Computed properties of TiAu4Zn3 (I41/amd)

TiAu4Zn3 was modelled from TiAu4Zn3 (P4/mmm) by rearranging the Ti and Zn atoms into a pattern of space group I41/amd.

The geometry is from PBEsol (VASP, 450 eV cutoff) under symmetry constraints.

Computing times, on virtual CPUs of a shared Intel Xeon server
Method | k-points | One run
PBEsol (VASP) | 6×6×6 | 3 min on 4 CPUs
r2SCAN (VASP) | 6×6×6 | 4.5 min on 12 CPUs
One run is the wall time to compute the 16-atom cell from scratch, at fixed geometry with those k-points, plus any analysis of its bands, orbitals and charges, which differs between methods.

The density of states is a broadened average over interpolated bands, and can be 20% or more from the value at the Fermi level itself.

The crystal is tetragonal (I41/amd). Its primitive cell in POSCAR format:
TiAu4Zn3
1.0
-4.3746 4.3746 0
-4.3746 -4.3746 0
4.3746 0 6.5518
Ti Zn Au
2 6 8
Direct
0 0 0
0.25 0.75 0.5
0.5 0.5 0
0.2465 0.2465 0.493
0.7535 0.7535 0.507
0.0035 0.5035 0.007
0.4965 0.9965 0.993
0.75 0.25 0.5
0.3778 0.875 0.25
0.8722 0.375 0.25
0.625 0.1278 0.75
0.125 0.6222 0.75
0.8722 0.875 0.25
0.3778 0.375 0.25
0.125 0.1278 0.75
0.625 0.6222 0.75

In PBEsol another ordering, of space group P4/mmm, lies 16 meV/atom lower.

Property | PBEsol
Formation energy (eV/atom) | −0.260
Volume per atom (Å³) | 15.67
Density of states within 0.4 eV of E_F (states/eV per atom) | 0.55

It has no band gap in PBEsol. The machine-learned potential SevenNet-l3i5 has no result, as it relaxes the crystal to another structure.